Relaxed structures: AgCuI2

In AgCuI2, every Cu atom was replaced by Na, Au or Hg. Each began in the structure of AgCuI2, and the atoms and the lattice relaxed within its symmetry.

AgAuI2 (P3m1), relaxed in PBEsol (VASP):
{"group": "P3m1", "cell": {"a": 4.542, "c": 7.362}, "sites": [["Ag", "1a", 0, 0, 0.1261], ["Au", "1b", "1/3", "2/3", 0.6184], ["I", "1a", 0, 0, 0.5065], ["I", "1b", "1/3", "2/3", 0.999]]}

AgHgI2 (P3m1), unstable to distortion according to a learned potential, relaxed in PBEsol (VASP):
{"group": "P3m1", "cell": {"a": 4.555, "c": 8.43}, "sites": [["Ag", "1a", 0, 0, 0.1298], ["Hg", "1b", "1/3", "2/3", 0.6486], ["I", "1a", 0, 0, 0.4559], ["I", "1b", "1/3", "2/3", 0.0156]]}
